Relaxed structures: Cu2ZnSiS3Te

The S and Te atoms of Cu2ZnSiS3Te were arranged in different patterns on the sites that they share. All patterns used one cell of 16 atoms with 8 of these sites, and the atoms and the lattice relaxed.

Cu2ZnSiS3Te (Cm), Cm order with 50% unlike pairs, relaxed in PBEsol (GPAW):
{"group": "Cm", "cell": {"a": 7.685, "b": 7.523, "c": 6.571, "beta": 124.82}, "sites": [["Cu", "4b", 0.4982, 0.2812, 0.9998], ["S", "2a", 0.1372, 0, 0.2919], ["S", "4b", 0.1414, 0.2339, 0.7781], ["Si", "2a", 0.0347, 0, 0.5377], ["Te", "2a", 0.1405, 0.5, 0.2573], ["Zn", "2a", 0.0077, 0.5, 0.5404]]}
